Crystal record: EuCo3Sn2 (P6/mmm)

The starting structure is that of DyCo3Ga2 (P6/mmm), with Dy replaced by Eu, and Ga replaced by Sn.

Method
VASP relaxed the atoms and the lattice in PBE+U, with PBE PAW potentials (Co, Sn_d, Eu), a 520 eV cutoff, Gaussian smearing of 0.1 eV, U = 6 eV on Eu f and 3×3×7 k-points along the computed cell's own vectors. The spins are collinear and spin–orbit coupling is left out, so no moment has an orbital part. An atom's moment is the part within a sphere round it, so the atoms' moments needn't add up to the cell's. In a test, such moments on V to Ni lay typically 0.2 to 0.4 μB from measured ordered moments. In a test, a search of spin orders like the one below ended with antiparallel spins for three in four known antiferromagnets, and with parallel ones for seven in eight ferromagnets.

Computing times, on virtual CPUs of a shared server
Method | k-points | Work | Runs | Total CPU time
PBE+U (VASP) | 3×3×7 | 1 cell of 18 atoms, relaxed | 4 | 32 h
A total includes any relaxation, mostly from another method's geometry, and further runs for band edges, spin states, other properties or references, whose cells and meshes can differ.

The PBE+U formation energy is against the pure elements, each relaxed by the same method, and has no fitted corrections. In a test on known compounds, such values lay typically 0.05 eV per atom from measured enthalpies, and over 0.18 in one case of ten. It doesn't show whether the crystal is stable against other compounds.

Results
Property | Method and value
Net spin moment of the 18-atom cell | PBE+U gives 17.13 μB
Formation energy | PBE+U gives −0.055 eV/atom
Volume | PBE+U gives 18.24 Å³ per atom

In PBE+U the state given has antiparallel spins that don't cancel, and no gap or one of under 0.1 eV. Its spins started with sizes of 2.5 μB on Co and 7 μB on Eu. The crystal was first relaxed from a start with the spin of Eu opposed to those of the 3d metals, and two other patterns of signs were then tried at that geometry. The first state is the one given. The nearest other had parallel spins, with a net moment of 23.59 μB for this cell, and lay 18 meV per atom of Co or Eu above it. An order that wasn't tried may lie lower. The relaxation kept the symmetry of the atoms and their starting spins. Any distortions of under 0.02 Å were then averaged out.

Structure
The crystal is hexagonal (P6/mmm). Its 18-atom cell in fractional coordinates:
a, b, c = 9.672, 9.672, 4.053 Å; α, β, γ = 90°, 90°, 120°
Co 0.5 0 0
Co 0 0.5 0
Co 0.5 0.5 0
Co 0.1832 0.3663 0
Co 0.6337 0.8168 0
Co 0.1832 0.8168 0
Co 0.8168 0.6337 0
Co 0.8168 0.1832 0
Co 0.3663 0.1832 0
Sn 0.6757 0 0.5
Sn 0 0.6757 0.5
Sn 0.3243 0.3243 0.5
Sn 0.3243 0 0.5
Sn 0 0.3243 0.5
Sn 0.6757 0.6757 0.5
Eu 0 0 0
Eu 0.3333 0.6667 0.5
Eu 0.6667 0.3333 0.5

Spin moments in μB, in the same order of atoms:
PBE+U: −0.84 −0.84 −0.84 −0.40 −0.40 −0.40 −0.40 −0.40 −0.40 0.03 0.03 0.03 0.03 0.03 0.03 6.76 6.73 6.73